Relaxed structures from a DFT study of interstitial W in LiNbO3 (R3c)

They can include metastable forms and reference structures, such as a clean host or a free molecule. Learned potentials proposed many of the starting structures, and made any amorphous part.

A periodic cell (Li38Nb38O114W, charge +2), relaxed in r2SCAN:
191
Lattice="7.7065 10.3818 4.6279 12.8441 -1.4831 -4.6279 -5.1376 11.8649 -4.6279" pbc="T T T"
O 8.458 8.952 -7.699
O 6.103 10.498 -7.708
O 8.613 11.715 -7.745
Li 10.337 8.867 -7.037
Li 7.735 13.375 -7.013
Li 5.099 8.847 -6.943
Nb 7.642 10.386 -6.513
Nb 10.364 15.015 -6.398
Nb 10.294 5.902 -6.274
Nb 2.599 10.375 -6.236
O 12.014 11.909 -5.523
O 9.427 13.426 -5.512
O 12.147 3.048 -5.355
O 9.31 4.584 -5.357
O 6.841 5.721 -5.391
O 11.953 5.783 -5.361
O 4.531 7.477 -5.392
O 9.599 7.53 -5.39
O 1.613 9.009 -5.366
O 11.837 9.025 -5.398
O -0.856 10.189 -5.378
O 4.284 10.208 -5.375
O 1.902 11.918 -5.37
O 7.121 11.879 -5.362
O 4.16 13.465 -5.373
O 6.833 14.636 -5.365
O 11.948 14.671 -5.409
O 9.578 16.395 -5.379
O 11.854 17.892 -5.364
O 6.835 9.095 -5.336
O 9.388 10.411 -5.27
Li 2.611 7.387 -4.665
Li 7.685 7.38 -4.689
Li 0.015 11.86 -4.687
Li 10.273 2.99 -4.627
Li 12.909 7.431 -4.634
Li 5.199 11.891 -4.629
Li 7.703 16.33 -4.64
Li 12.864 16.277 -4.599
W 10.226 12.029 -4.377
Nb 10.218 0.074 -3.996
Nb 5.129 8.845 -3.964
Nb 10.293 8.812 -3.996
Nb 0.017 8.855 -3.962
Li 7.66 10.341 -3.963
Nb 12.722 13.249 -4.046
Nb 7.841 13.349 -4.024
Nb -2.507 13.367 -3.968
Nb 15.409 17.765 -3.955
Nb 7.726 4.455 -3.93
Nb 12.838 4.472 -3.934
Nb 2.601 13.327 -3.94
Nb 10.28 17.803 -3.914
O 10.987 10.523 -3.155
O 8.601 -0.166 -3.056
O 5.833 1.545 -3.066
O 10.973 1.537 -3.061
O 8.718 3.09 -3.065
O 13.841 3.103 -3.057
O 6.047 4.279 -3.057
O 8.423 6.008 -3.081
O 13.527 6.011 -3.059
O 1.015 7.53 -3.056
O 6.17 7.518 -3.073
O -1.651 8.709 -3.067
O 3.485 8.72 -3.058
O 13.75 8.705 -3.088
O 0.704 10.431 -3.065
O 16.083 10.464 -3.069
O -1.577 11.964 -3.106
O 3.596 11.972 -3.072
O 13.748 11.982 -3.06
O 0.907 13.164 -3.071
O 16.288 13.169 -3.079
O -1.852 14.921 -3.124
O 8.446 14.865 -3.055
O 13.415 14.891 -3.072
O 1.002 16.442 -3.062
O 6.159 16.419 -3.072
O 3.481 17.605 -3.057
O 8.598 17.621 -3.059
O 13.759 17.62 -3.052
O 10.967 19.349 -3.053
O 3.564 3.094 -3.04
O 11.178 4.279 -3.042
O 3.267 6.005 -3.045
O 11.249 7.556 -3.033
O 8.6 8.815 -3.05
O 5.929 10.372 -3.049
O 6.095 13.088 -3.047
O 3.258 14.877 -3.043
O 16.406 16.438 -3.039
O 11.238 16.454 -3.02
O 8.666 11.783 -2.948
O 10.979 13.231 -2.94
Li 0.011 14.824 -2.392
Li 5.191 14.784 -2.368
Li 15.351 14.813 -2.373
Li 7.711 1.496 -2.313
Li 0.008 5.938 -2.316
Li 5.145 5.937 -2.35
Li 10.289 5.912 -2.273
Li 15.417 6.02 -2.339
Li 12.842 10.345 -2.323
Li 2.642 10.378 -2.314
Li 7.72 19.278 -2.331
Li 10.26 14.908 -2.226
Li 7.724 10.34 -1.881
Nb 0.052 11.797 -1.707
Nb 5.219 11.895 -1.663
Nb 15.356 11.872 -1.657
Nb 12.871 16.214 -1.654
Nb 0.001 2.995 -1.6
Nb 5.171 2.979 -1.629
Nb 10.3 2.963 -1.609
Nb 2.584 7.42 -1.609
Nb 7.734 7.434 -1.639
Nb 12.886 7.432 -1.609
Nb 17.975 7.407 -1.59
Nb 2.578 16.279 -1.612
Nb 7.715 16.288 -1.632
Nb 5.162 20.748 -1.602
Nb 10.217 11.844 -1.445
O 1.91 0.062 -0.768
O 4.162 1.603 -0.768
O 1.682 2.805 -0.757
O 4.48 4.517 -0.756
O 11.87 6.073 -0.75
O 9.399 7.224 -0.758
O 4.273 7.255 -0.755
O 1.899 8.977 -0.764
O 12.168 8.979 -0.758
O 4.137 10.532 -0.771
O 14.414 10.506 -0.756
O 14.732 13.409 -0.754
O 6.835 2.786 -0.745
O 9.613 4.506 -0.743
O 6.745 6.047 -0.748
O 1.585 6.068 -0.732
O 14.544 7.26 -0.74
O 7.043 8.924 -0.693
O 17.288 8.946 -0.726
O 19.545 10.518 -0.744
O 6.829 11.634 -0.672
O 1.658 11.727 -0.733
O 11.943 11.691 -0.72
O 17.062 11.691 -0.748
O 4.496 13.405 -0.746
O 11.826 14.938 -0.712
O 1.56 14.961 -0.72
O 6.719 14.955 -0.738
O 4.252 16.138 -0.735
O 9.39 16.105 -0.741
O 7.048 17.845 -0.744
O 1.912 17.858 -0.742
O 4.178 19.386 -0.726
O 1.681 20.595 -0.726
O 9.29 10.421 -0.622
O 9.515 13.357 -0.611
Li 2.593 4.449 -0.089
Li 7.75 4.427 0.001
Li 10.312 8.849 0.033
Li 5.129 8.939 -0.04
Li 15.414 8.906 0.008
Li 12.846 13.347 -0.004
Li 2.588 13.362 -0.028
Li 5.155 17.789 -0.022
Li 7.656 13.334 0.05
Nb 5.238 5.958 0.639
Nb 10.29 5.925 0.7
Nb 2.612 10.391 0.669
Nb 12.857 10.371 0.714
Nb 5.125 14.819 0.686
Nb 10.272 14.844 0.741
Nb 7.703 10.357 0.814
O 3.473 5.814 1.516
O 5.839 7.468 1.589
O 10.974 7.474 1.564
O 3.578 9.034 1.574
O 8.691 8.972 1.634
O 13.853 9.017 1.577
O 6.009 10.202 1.617
O 11.182 10.195 1.577
O 8.396 11.905 1.631
O 6.137 13.482 1.573
O 8.59 14.678 1.611
O 5.816 16.38 1.584
Li 7.731 7.381 2.329
Li 5.128 11.878 2.282
Li 10.293 11.86 2.321
Li 7.736 10.406 4.461

A periodic cell (Li38Nb38O114W, charge +3, atomic moments summing to 2.8 μB), relaxed in r2SCAN:
191
Lattice="7.7065 10.3818 4.6279 12.8441 -1.4831 -4.6279 -5.1376 11.8649 -4.6279" pbc="T T T"
Li 7.685 10.373 -8.844
O 8.366 8.955 -7.634
O 6.116 10.497 -7.614
O 8.59 11.668 -7.643
Li 5.121 8.89 -6.926
Li 10.268 8.894 -6.935
Li 7.725 13.345 -6.924
Nb 10.271 5.941 -6.222
Nb 2.552 10.376 -6.212
Nb 7.712 10.378 -6.15
Nb 10.258 14.833 -6.23
O 12.136 2.988 -5.361
O 9.259 4.574 -5.368
O 6.804 5.748 -5.357
O 11.947 5.734 -5.357
O 4.444 7.473 -5.358
O 11.854 9.009 -5.355
O 4.231 10.194 -5.353
O 1.877 11.925 -5.35
O 12.166 11.92 -5.363
O 4.138 13.483 -5.358
O 9.276 13.477 -5.355
O 11.955 14.647 -5.364
O 6.814 14.666 -5.353
O 9.602 16.376 -5.35
O 9.594 7.475 -5.345
O 1.559 9.016 -5.35
O 6.715 9.005 -5.324
O -0.904 10.224 -5.342
O 9.397 10.21 -5.327
O 7.014 11.925 -5.327
O 11.873 17.914 -5.347
Li 10.267 2.999 -4.617
Li 2.554 7.423 -4.628
Li 7.704 7.41 -4.624
Li 12.811 7.39 -4.623
Li 0.002 11.873 -4.609
Li 5.124 11.865 -4.623
Li 10.277 11.871 -4.65
Li 7.71 16.319 -4.614
Li 12.833 16.314 -4.605
Nb 12.868 13.377 -3.969
Nb 7.705 4.449 -3.91
Nb 12.839 4.447 -3.915
Nb -0.008 8.895 -3.908
Nb 5.122 8.892 -3.908
Nb 10.29 8.893 -3.904
Nb -2.578 13.336 -3.911
Nb 2.555 13.358 -3.922
Nb 7.698 13.372 -3.909
Nb 10.259 17.81 -3.905
Nb 15.418 17.802 -3.922
Nb 10.262 0.001 -3.819
O 8.705 3.085 -3.053
O 5.808 10.442 -3.062
O 10.981 10.444 -3.056
O 16.18 10.401 -3.065
O 3.559 11.987 -3.058
O 8.71 12.004 -3.055
O 13.849 11.974 -3.059
O 6.02 13.187 -3.056
O 11.178 13.188 -3.061
O 16.288 13.171 -3.064
O 16.399 16.449 -3.05
O 3.449 17.624 -3.051
O 13.732 17.62 -3.052
O 10.957 19.358 -3.052
O 8.583 -0.148 -3.015
O 5.814 1.548 -3.04
O 10.985 1.543 -3.027
O 3.551 3.089 -3.046
O 13.843 3.087 -3.042
O 6.027 4.265 -3.04
O 11.164 4.267 -3.047
O 3.246 5.98 -3.043
O 8.394 5.994 -3.041
O 13.527 5.984 -3.045
O 0.982 7.53 -3.039
O 6.121 7.527 -3.045
O 11.281 7.526 -3.035
O -1.69 8.719 -3.042
O 3.443 8.708 -3.041
O 8.604 8.72 -3.043
O 13.74 8.725 -3.036
O 0.679 10.437 -3.038
O -1.588 11.978 -3.044
O 0.885 13.166 -3.045
O -1.904 14.878 -3.045
O 3.236 14.901 -3.046
O 8.387 14.913 -3.039
O 13.531 14.884 -3.048
O 0.979 16.438 -3.045
O 6.12 16.447 -3.035
O 11.272 16.446 -3.05
O 8.593 17.633 -3.034
Li 7.698 10.403 -2.513
Li 2.566 10.379 -2.351
Li 7.693 1.502 -2.286
Li 5.145 5.923 -2.317
Li 10.286 5.931 -2.308
Li 15.395 5.93 -2.298
Li -0.01 5.953 -2.313
Li 12.839 10.361 -2.312
Li -0.019 14.817 -2.331
Li 5.124 14.832 -2.345
Li 10.267 14.875 -2.336
Li 15.417 14.859 -2.293
Li 7.697 19.281 -2.304
Nb 0.065 3.033 -1.672
Nb 17.99 7.33 -1.659
Nb 10.348 11.933 -1.679
Nb 5.129 2.95 -1.602
Nb 10.277 2.976 -1.595
Nb 2.566 7.377 -1.626
Nb 7.712 7.385 -1.629
Nb 12.848 7.407 -1.599
Nb -0.008 11.856 -1.605
Nb 5.101 11.878 -1.636
Nb 15.333 11.898 -1.644
Nb 2.533 16.348 -1.641
Nb 7.697 16.326 -1.598
Nb 12.847 16.336 -1.614
Nb 5.157 20.756 -1.614
O 6.986 8.95 -0.759
O 17.257 8.99 -0.76
O 19.593 10.381 -0.776
O 9.353 10.475 -0.795
O 6.825 11.72 -0.789
O 17.144 11.699 -0.772
O 4.438 13.414 -0.751
O 1.792 0.049 -0.741
O 4.117 1.595 -0.736
O 1.669 2.789 -0.729
O 6.802 2.787 -0.727
O 4.449 4.506 -0.725
O 9.588 4.522 -0.732
O 1.561 6.032 -0.742
O 6.712 6.052 -0.73
O 11.851 6.059 -0.714
O 4.236 7.231 -0.729
O 14.537 7.221 -0.742
O 9.372 7.251 -0.724
O 1.872 8.936 -0.727
O 12.189 8.964 -0.73
O 4.153 10.501 -0.744
O 14.448 10.506 -0.731
O 1.68 11.683 -0.725
O 11.973 11.699 -0.741
O 9.589 13.396 -0.734
O 14.713 13.405 -0.722
O 1.58 14.962 -0.737
O 6.701 14.961 -0.724
O 11.839 14.954 -0.737
O 9.371 16.14 -0.724
O 4.227 16.167 -0.738
O 1.866 17.889 -0.75
O 7.011 17.873 -0.733
O 4.124 19.417 -0.741
O 1.695 20.708 -0.741
Li 7.694 13.369 -0.056
Li 2.563 4.443 0.028
Li 7.704 4.447 -0.007
Li 5.122 8.902 -0.047
Li 10.339 8.868 -0.008
Li 15.391 8.883 0.017
Li 2.572 13.351 -0.045
Li 12.843 13.358 0.036
Li 5.136 17.845 0.002
Nb 7.821 10.385 0.421
Nb 2.517 10.311 0.636
Nb 5.081 14.92 0.642
Nb 5.113 5.918 0.683
Nb 10.269 5.926 0.701
Nb 12.846 10.38 0.714
Nb 10.307 14.828 0.667
O 3.463 5.761 1.588
O 5.832 7.479 1.581
O 10.928 7.495 1.579
O 3.589 9.027 1.564
O 13.836 9.021 1.586
O 8.647 9.097 1.606
O 11.167 10.209 1.582
O 6.094 10.291 1.579
O 8.342 11.868 1.583
O 6.048 13.424 1.55
O 8.581 14.635 1.559
O 5.823 16.375 1.587
Li 7.74 7.423 2.276
Li 10.278 11.858 2.296
W 5.152 11.848 2.486
Li 7.776 10.355 2.95

A periodic cell (Li16Nb16O48W, charge +6), relaxed in r2SCAN:
81
Lattice="-5.1376 -8.8986 0 -10.2753 0 0 -5.1376 -2.9662 -9.2559" pbc="T T T"
W -15.407 -3.03 -9.162
Nb -17.789 -10.377 -8.581
Nb -12.976 -10.323 -8.563
Li -10.211 -8.889 -8.61
Nb -15.417 -6.174 -8.538
Nb -10.257 -5.979 -8.519
O -9.417 -10.664 -7.79
O -14.779 -4.365 -7.776
O -6.589 -2.883 -7.776
O -12.018 -8.951 -7.667
O -9.31 -7.436 -7.665
O -11.94 -6.214 -7.675
O -6.8 -6.167 -7.666
O -9.578 -4.439 -7.664
O -11.84 -2.905 -7.679
O -14.533 -10.576 -7.624
O -17.26 -8.891 -7.635
O -14.403 -7.411 -7.627
Li -12.826 -4.519 -7.037
Li -7.68 -4.507 -7.029
Li -15.406 -8.953 -6.797
Li -10.299 -8.938 -6.522
Nb -7.723 -7.503 -6.216
Nb -12.825 -7.447 -6.204
Nb -10.23 -3.026 -6.227
Nb -5.118 -3.012 -6.084
O -13.823 -8.825 -5.373
O -16.329 -7.687 -5.354
O -13.49 -5.914 -5.355
O -8.394 -5.923 -5.352
O -11.227 -4.417 -5.35
O -13.679 -3.16 -5.362
O -8.562 -3.215 -5.355
O -16.061 -10.4 -5.348
O -10.961 -10.377 -5.281
O -8.722 -8.825 -5.308
O -11.157 -7.669 -5.27
O -6.087 -4.416 -5.339
Li -15.373 -6.063 -4.844
Li -17.941 -10.372 -4.704
Li -10.255 -6.013 -4.702
Li -7.747 -1.536 -4.713
Nb -7.73 -4.602 -3.986
Nb -12.678 -4.447 -3.987
Nb -15.399 -8.985 -3.934
Nb -10.338 -8.885 -3.85
O -14.702 -7.401 -3.089
O -4.201 -4.566 -3.104
O -6.785 -9.159 -3.034
O -9.559 -7.402 -2.976
O -6.719 -5.893 -3.013
O -11.831 -5.845 -3.006
O -9.363 -4.69 -3.015
O -12.108 -2.96 -2.986
O -6.985 -3.017 -3.036
O -9.242 -1.421 -3.039
O -4.173 -1.428 -2.998
O -11.948 -9.101 -2.915
Li -12.846 -7.451 -2.372
Li -7.669 -7.505 -2.387
Li -10.236 -3.007 -2.369
Li -5.128 -3.001 -2.283
Nb -4.973 -5.822 -1.93
Nb -10.257 -5.962 -1.665
Nb -7.635 -1.748 -1.737
Nb -2.727 -1.517 -1.716
O -13.736 -8.953 -0.679
O -8.316 -8.88 -0.695
O -5.944 -7.504 -0.682
O -11.27 -7.354 -0.743
O -13.785 -6.212 -0.716
O -8.564 -6.154 -0.706
O -5.741 -4.562 -0.697
O -10.949 -4.413 -0.723
O -8.717 -2.888 -0.699
O -3.527 -2.884 -0.703
O -6.036 -1.783 -0.713
O -11.072 -1.516 -0.697
Li -12.874 -4.483 -0.046
Li -7.609 -4.466 -0.036
Li -5.134 -0.141 -0.03

A periodic cell (Li16Nb16O48W, charge +6), relaxed in HSE06:
81
Lattice="-5.1376 -8.8986 0 -10.2753 0 0 -5.1376 -2.9662 -9.2559" pbc="T T T"
Li -7.654 -7.399 -9.135
Li -10.263 -2.922 -8.836
Nb -17.947 -10.381 -8.508
Nb -15.333 -5.946 -8.529
Nb -10.205 -5.873 -8.523
Nb -12.79 -10.373 -8.398
O -9.285 -10.609 -7.66
O -17.302 -8.85 -7.68
O -14.33 -7.234 -7.653
O -9.207 -7.182 -7.672
O -11.869 -6.124 -7.651
O -6.692 -6.146 -7.662
O -6.664 -2.833 -7.658
O -14.435 -10.567 -7.587
O -12.113 -8.855 -7.637
O -14.694 -4.399 -7.642
O -9.611 -4.369 -7.617
O -11.771 -2.77 -7.573
Li -10.139 -8.869 -7.188
Li -15.387 -8.833 -7.057
Li -7.696 -4.493 -7.049
Li -12.766 -4.429 -7.045
Nb -12.711 -7.313 -6.285
Nb -5.061 -3.118 -6.285
Nb -7.627 -7.38 -6.243
Nb -10.325 -2.909 -6.163
O -10.931 -10.395 -5.394
O -8.664 -8.73 -5.397
O -16.279 -7.636 -5.352
O -8.267 -5.875 -5.355
O -13.748 -8.701 -5.337
O -11.133 -7.586 -5.321
O -13.404 -5.873 -5.321
O -11.233 -4.271 -5.279
O -6.07 -4.302 -5.296
O -13.741 -3.192 -5.309
O -8.597 -3.134 -5.296
O -16.023 -10.332 -5.225
Li -17.948 -10.363 -4.723
Li -15.356 -5.946 -4.723
Li -10.186 -5.914 -4.743
Li -12.815 -10.374 -4.628
Nb -10.273 -9.105 -4.235
Nb -15.139 -8.81 -4.05
Nb -12.801 -4.445 -3.968
Nb -7.776 -4.297 -4.027
O -11.723 -9.087 -3.017
O -6.81 -8.836 -2.973
O -9.315 -7.422 -2.97
O -14.728 -7.333 -3.024
O -6.803 -5.956 -2.995
O -11.775 -5.76 -3.006
O -9.284 -4.696 -3.019
O -4.179 -4.67 -3.031
O -12.169 -2.886 -3.043
O -7.031 -2.947 -3.015
O -9.176 -1.236 -3.026
O -4.08 -1.242 -3.039
Li -12.768 -7.492 -2.375
Li -10.151 -2.888 -2.364
Li -5.137 -2.932 -2.388
W -7.642 -7.387 -2.221
Li -10.254 -8.971 -1.682
Nb -10.38 -5.854 -1.622
Nb -4.933 -5.808 -1.605
Nb -2.479 -1.644 -1.635
Nb -7.66 -1.466 -1.574
O -8.281 -8.769 -0.847
O -6.188 -7.23 -0.834
O -8.522 -6.225 -0.831
O -13.387 -8.819 -0.722
O -11.113 -7.315 -0.736
O -13.685 -6.113 -0.677
O -10.878 -4.409 -0.664
O -5.709 -4.397 -0.724
O -8.661 -2.772 -0.716
O -3.508 -2.788 -0.687
O -11.157 -1.684 -0.732
O -5.966 -1.604 -0.722
Li -15.343 -8.894 -0.111
Li -7.632 -4.427 -0.105

A periodic cell (Li16Nb16O48W, charge +5, net moment 1 μB), relaxed in HSE06:
81
Lattice="-5.1376 -8.8986 0 -10.2753 0 0 -5.1376 -2.9662 -9.2559" pbc="T T T"
W -15.391 -3.033 -9.16
Nb -17.837 -10.348 -8.572
Nb -12.954 -10.306 -8.594
Li -10.248 -8.906 -8.609
Nb -15.47 -6.133 -8.556
Nb -10.295 -5.977 -8.519
O -9.403 -10.617 -7.783
O -14.832 -4.408 -7.761
O -6.592 -2.842 -7.796
O -12.108 -8.939 -7.659
O -9.341 -7.38 -7.664
O -11.938 -6.236 -7.671
O -6.806 -6.194 -7.67
O -11.849 -2.825 -7.68
O -14.46 -10.637 -7.622
O -17.33 -8.89 -7.63
O -14.434 -7.316 -7.642
O -9.668 -4.47 -7.648
Li -12.847 -4.504 -7.049
Li -7.719 -4.494 -7.049
Li -15.405 -8.943 -6.839
Li -10.342 -8.877 -6.511
Nb -7.745 -7.487 -6.209
Nb -12.86 -7.434 -6.197
Nb -10.27 -3.013 -6.223
Nb -5.148 -2.993 -6.11
O -16.048 -10.403 -5.353
O -13.875 -8.764 -5.382
O -13.487 -5.924 -5.357
O -10.94 -10.378 -5.286
O -8.758 -8.754 -5.308
O -16.396 -7.696 -5.349
O -11.241 -7.692 -5.257
O -8.373 -5.926 -5.343
O -11.289 -4.342 -5.34
O -6.131 -4.333 -5.341
O -13.767 -3.185 -5.344
O -8.643 -3.241 -5.345
Li -12.917 -10.412 -4.758
Li -15.41 -6.026 -4.836
Li -17.986 -10.367 -4.675
Li -10.299 -6.006 -4.712
Nb -7.769 -4.583 -3.982
Nb -12.74 -4.446 -3.965
Nb -15.433 -8.977 -3.924
Nb -10.347 -8.901 -3.829
O -14.778 -7.426 -3.075
O -4.207 -4.671 -3.072
O -9.262 -1.367 -3.051
O -6.782 -9.183 -3.042
O -9.647 -7.405 -2.975
O -11.84 -5.788 -3.012
O -6.741 -5.832 -3.039
O -9.354 -4.717 -3.012
O -12.208 -2.981 -2.998
O -7.059 -3.014 -3.028
O -4.157 -1.356 -2.997
O -11.935 -9.132 -2.917
Li -7.693 -7.493 -2.403
Li -12.868 -7.44 -2.414
Li -10.288 -2.98 -2.383
Li -5.114 -3.007 -2.33
Nb -5.05 -5.876 -1.875
Nb -10.295 -5.955 -1.656
Nb -7.67 -1.751 -1.738
Nb -2.71 -1.491 -1.653
O -13.721 -8.967 -0.652
O -8.359 -8.892 -0.706
O -6.042 -7.407 -0.679
O -11.323 -7.283 -0.734
O -13.84 -6.224 -0.725
O -8.644 -6.176 -0.697
O -5.744 -4.573 -0.699
O -10.94 -4.431 -0.728
O -8.759 -2.85 -0.733
O -3.592 -2.828 -0.714
O -6.122 -1.803 -0.704
O -11.182 -1.579 -0.71
Li -2.636 -4.461 -0.1
Li -7.659 -4.444 -0.038
Li -5.177 -0.117 -0.044

A periodic cell (Li16Nb16O48W, charge +4), relaxed in HSE06:
81
Lattice="-5.1376 -8.8986 0 -10.2753 0 0 -5.1376 -2.9662 -9.2559" pbc="T T T"
Nb -17.906 -10.361 -8.579
Nb -12.894 -10.328 -8.576
Nb -15.432 -6.002 -8.576
Nb -10.273 -5.93 -8.446
O -14.506 -10.608 -7.654
O -9.358 -10.504 -7.731
O -17.34 -8.833 -7.652
O -14.395 -7.263 -7.652
O -14.688 -4.441 -7.73
O -6.777 -2.858 -7.728
O -12.217 -8.91 -7.626
O -9.252 -7.236 -7.608
O -11.917 -6.177 -7.612
O -6.729 -6.13 -7.63
O -9.659 -4.396 -7.607
O -11.881 -2.763 -7.627
Li -10.286 -8.829 -7.002
Li -12.773 -4.474 -7.007
Li -7.759 -4.497 -6.998
Li -15.412 -8.901 -6.926
Nb -5.137 -2.964 -6.711
Nb -7.681 -7.489 -6.236
Nb -12.924 -7.401 -6.236
Nb -10.227 -2.904 -6.235
O -10.935 -10.375 -5.306
O -16.034 -10.33 -5.333
O -13.87 -8.719 -5.333
O -8.712 -8.722 -5.314
O -16.351 -7.65 -5.323
O -11.207 -7.643 -5.33
O -13.478 -5.9 -5.31
O -8.33 -5.879 -5.337
O -11.296 -4.278 -5.339
O -6.1 -4.284 -5.301
O -8.647 -3.18 -5.307
O -13.795 -3.144 -5.303
Li -10.276 -5.931 -4.777
Li -17.899 -10.314 -4.65
Li -12.944 -10.342 -4.649
Li -15.399 -6.037 -4.645
W -5.141 -2.967 -4.235
Nb -10.354 -8.733 -3.953
Nb -7.813 -4.601 -3.952
Nb -12.66 -4.464 -3.954
Nb -15.412 -8.898 -3.888
O -4.291 -4.432 -3.159
O -6.832 -2.972 -3.155
O -4.296 -1.501 -3.157
O -6.794 -9.169 -3.044
O -11.899 -9.098 -3.01
O -9.612 -7.357 -2.997
O -14.815 -7.336 -3.04
O -11.841 -5.797 -2.997
O -6.733 -5.758 -3.004
O -9.38 -4.65 -3.001
O -12.2 -2.954 -3.006
O -9.223 -1.301 -3.039
Li -7.683 -7.477 -2.333
Li -12.908 -7.405 -2.333
Li -10.237 -2.917 -2.327
Li -5.148 -2.969 -1.78
Nb -10.277 -5.933 -1.57
Nb -5.165 -5.938 -1.574
Nb -7.701 -1.457 -1.575
Nb -2.558 -1.5 -1.576
O -8.36 -8.862 -0.781
O -13.774 -6.133 -0.776
O -8.703 -2.808 -0.782
O -13.47 -8.858 -0.715
O -11.267 -7.253 -0.691
O -6.15 -7.238 -0.718
O -8.642 -6.134 -0.685
O -10.921 -4.418 -0.691
O -5.749 -4.414 -0.668
O -3.589 -2.776 -0.673
O -11.218 -1.712 -0.716
O -6.088 -1.718 -0.663
Li -15.416 -8.902 -0.368
Li -7.672 -4.4 -0.042
Li -2.625 -4.441 -0.046
Li -5.115 -0.051 -0.04

A periodic cell (Li16Nb16O48W, charge +3, net moment 3 μB), relaxed in HSE06:
81
Lattice="-5.1376 -8.8986 0 -10.2753 0 0 -5.1376 -2.9662 -9.2559" pbc="T T T"
Nb -17.889 -10.348 -8.817
Nb -12.899 -10.407 -8.574
Nb -15.413 -5.911 -8.557
Nb -10.371 -5.858 -8.587
O -14.495 -10.569 -7.651
O -17.423 -8.892 -7.676
O -12.151 -8.868 -7.652
O -14.431 -7.246 -7.653
O -6.799 -6.168 -7.66
O -11.966 -6.143 -7.684
O -9.705 -4.381 -7.665
O -6.703 -2.77 -7.679
O -11.91 -2.703 -7.659
O -9.324 -10.517 -7.65
O -9.391 -7.283 -7.649
O -14.794 -4.42 -7.613
Li -15.451 -8.899 -7.003
Li -12.831 -4.416 -6.984
Li -7.747 -4.416 -6.99
W -10.285 -8.917 -6.747
Li -17.934 -10.391 -6.317
Nb -7.676 -7.342 -6.28
Nb -5.151 -2.984 -6.275
Nb -12.956 -7.366 -6.246
Nb -10.302 -2.958 -6.233
O -16.168 -10.335 -5.365
O -8.688 -8.847 -5.387
O -13.873 -8.703 -5.353
O -16.384 -7.627 -5.352
O -11.191 -7.605 -5.387
O -8.378 -5.906 -5.359
O -11.334 -4.247 -5.369
O -6.176 -4.249 -5.352
O -13.79 -3.035 -5.351
O -10.996 -10.293 -5.349
O -13.508 -5.864 -5.347
O -8.686 -3.165 -5.342
Li -12.913 -10.36 -4.661
Li -10.305 -5.883 -4.686
Li -5.157 -5.911 -4.62
Li -2.627 -1.473 -4.217
Nb -15.466 -8.885 -3.915
Nb -12.859 -4.414 -3.905
Nb -7.702 -4.415 -3.938
Nb -10.304 -8.881 -3.806
O -14.837 -7.363 -3.065
O -4.231 -4.642 -3.077
O -11.948 -9.063 -2.991
O -6.799 -9.119 -2.997
O -9.624 -7.362 -3.021
O -11.859 -5.72 -3.048
O -6.735 -5.731 -3.047
O -9.37 -4.652 -3.039
O -12.252 -2.897 -2.975
O -7.11 -2.902 -3.036
O -9.295 -1.296 -3.041
O -4.183 -1.301 -2.948
Li -12.906 -7.344 -2.524
Li -7.692 -7.414 -2.36
Li -5.179 -2.984 -2.369
Li -10.306 -2.93 -2.397
Nb -5.194 -5.902 -1.628
Nb -10.226 -5.828 -1.65
Nb -7.777 -1.48 -1.623
Nb -2.582 -1.495 -1.519
O -11.264 -7.245 -0.769
O -13.788 -6.122 -0.785
O -5.792 -4.374 -0.752
O -13.551 -8.86 -0.72
O -8.362 -8.836 -0.682
O -6.17 -7.206 -0.738
O -8.662 -6.103 -0.692
O -10.935 -4.4 -0.707
O -8.752 -2.789 -0.714
O -11.222 -1.671 -0.653
O -6.13 -1.685 -0.705
O -3.578 -2.785 -0.646
Li -5.186 -8.839 -0.059
Li -7.7 -4.422 -0.057
Li -2.596 -4.444 -0.07
Li -10.275 -8.896 -0.033

A periodic cell (Li16Nb16O48W, charge +2), relaxed in HSE06:
81
Lattice="-5.1376 -8.8986 0 -10.2753 0 0 -5.1376 -2.9662 -9.2559" pbc="T T T"
W -7.729 -7.218 -8.981
Nb -10.064 -5.912 -8.656
Nb -17.958 -10.423 -8.583
Nb -12.833 -10.366 -8.552
Li -10.289 -8.907 -8.572
Nb -15.52 -6.034 -8.648
O -17.265 -8.751 -7.755
O -14.459 -10.588 -7.686
O -9.324 -10.468 -7.67
O -12.089 -8.865 -7.7
O -14.463 -7.231 -7.694
O -11.846 -6.212 -7.666
O -14.873 -4.369 -7.658
O -9.558 -4.409 -7.679
O -6.704 -2.745 -7.654
O -9.269 -7.44 -7.553
O -11.823 -2.753 -7.644
O -6.951 -6.058 -7.536
Li -12.863 -4.502 -7.06
Li -15.361 -8.88 -6.989
Li -7.687 -4.35 -6.917
Li -10.224 -8.954 -6.5
Nb -12.718 -7.296 -6.348
Nb -10.25 -2.96 -6.253
Nb -5.087 -3.049 -6.289
Nb -7.735 -7.413 -6.046
O -15.985 -10.334 -5.374
O -13.824 -8.719 -5.398
O -13.428 -5.863 -5.408
O -11.226 -4.273 -5.383
O -13.733 -3.175 -5.397
O -10.845 -10.341 -5.292
O -11.203 -7.664 -5.311
O -16.317 -7.589 -5.322
O -6.145 -4.25 -5.328
O -8.597 -3.175 -5.342
O -8.659 -8.781 -5.217
O -8.387 -5.92 -5.204
Li -15.351 -5.88 -4.851
Li -12.767 -10.352 -4.762
Li -12.761 -1.523 -4.735
Li -10.31 -5.972 -4.644
Nb -15.188 -8.874 -4.035
Nb -12.776 -4.408 -3.962
Nb -10.309 -8.981 -3.866
Nb -7.73 -4.348 -3.923
O -6.697 -9.062 -3.089
O -11.815 -5.743 -3.091
O -4.17 -4.628 -3.102
O -12.157 -2.87 -3.129
O -11.919 -9.106 -2.981
O -14.666 -7.355 -3.036
O -9.654 -7.366 -3.018
O -6.679 -5.734 -3.03
O -9.309 -4.612 -3
O -7.054 -2.905 -2.97
O -9.238 -1.291 -3.03
O -4.134 -1.312 -2.928
Li -12.752 -7.4 -2.388
Li -7.71 -7.358 -2.395
Li -5.082 -2.964 -2.386
Li -10.27 -2.945 -2.383
Nb -5.162 -5.899 -1.838
Nb -2.396 -1.274 -1.789
Nb -10.229 -5.992 -1.669
Nb -7.681 -1.491 -1.549
O -11.048 -4.399 -0.854
O -8.255 -8.776 -0.771
O -3.363 -2.832 -0.831
O -11.17 -1.661 -0.761
O -13.454 -8.779 -0.694
O -11.273 -7.228 -0.743
O -6.005 -7.145 -0.701
O -8.631 -6.095 -0.727
O -5.65 -4.415 -0.733
O -8.707 -2.747 -0.669
O -6.06 -1.69 -0.678
O -13.724 -5.906 -0.606
Li -10.205 -8.884 -0.066
Li -7.649 -4.38 -0.041
Li -10.251 -0.027 -0.014
